Computed properties of InSbTe2 (P4/mmm)

The starting structure is a calculated one from the Alexandria database (agm003180490).

Method
We optimised the atoms and lattice with plane-wave r2SCAN in our DFT code, keeping the symmetry. We then ran RPA@r2SCAN (VASP) on the result. For comparison we relaxed it with PBEsol (our DFT code).

Computing times, on virtual CPUs of a shared Intel Xeon server
Method | k-points | One run
r2SCAN (our DFT code) | 6×6×4 | 50 s on 1 CPU
r2SCAN (GPAW) | 6×6×4 | not given
PBEsol (our DFT code) | 6×6×4 | 29 s on 1 CPU
MS2 (GPAW) | 6×6×4 | not given
HSE06 (VASP) | 4×4×3 | not given
RPA@r2SCAN (VASP) | n/a | not given
One run is the wall time to compute the 4-atom cell from scratch, at fixed geometry with those k-points, plus any analysis of its bands, orbitals and charges, which differs between methods. Semilocal runs correct the energies, forces and stresses of HSE06 (VASP) for a coarse k-mesh, and a single run's time leaves them out. The RPA's time for a cell covers about twenty starts of its program, on the primitive cell and several k-meshes, which count as one run.

The RPA's numerical error is about 5 meV per atom in a crystal with a clear gap and 15 in one without, or at times three times that, so it doesn't resolve smaller differences. A review of the runs doubts the shear modulus from r2SCAN (our DFT code), PBEsol (our DFT code) and GAM (VASP), as the k-mesh, or the interpolation on it, may be too coarse.

Structure
data_InSbTe2
_symmetry_space_group_name_H-M 'P4/mmm'
_symmetry_Int_Tables_number 123
_cell_length_a 4.441
_cell_length_b 4.441
_cell_length_c 6.265
_cell_angle_alpha 90
_cell_angle_beta 90
_cell_angle_gamma 90
loop_
_atom_site_label
_atom_site_fract_x
_atom_site_fract_y
_atom_site_fract_z
In1 0 0 0.5
Sb1 0.5 0.5 0
Te1 0 0 0
Te2 0.5 0.5 0.5

Properties
Property | r2SCAN | PBEsol | RPA@r2SCAN
Formation energy (eV/atom) | −0.209 | −0.177 | −0.161
Volume per atom (Å³) | 30.89 | 29.90 | n/a
Bulk modulus (GPa) | 49 | 52 | n/a
Shear modulus (GPa) | 17 | 14 | n/a

It has no band gap in r2SCAN. It has none in HSE06 either. With 8×8×6 k-points in place of 6×6×4, r2SCAN gives a shear modulus of 22 GPa. GAM in the program VASP disagrees on the volume per atom, giving 34.37 Å³. The hybrid LC-ωPBE in our DFT code has no result, as its electronic state failed the program's own checks. The hybrid LC-ωPBE in the program VASP has no result, as it failed a test of convergence.

Stability
At 0 K, PBEsol finds no imaginary vibration at the zone centre, though GAM in the program VASP finds it unstable, with imaginary vibration at the zone centre (down to 100i cm⁻¹).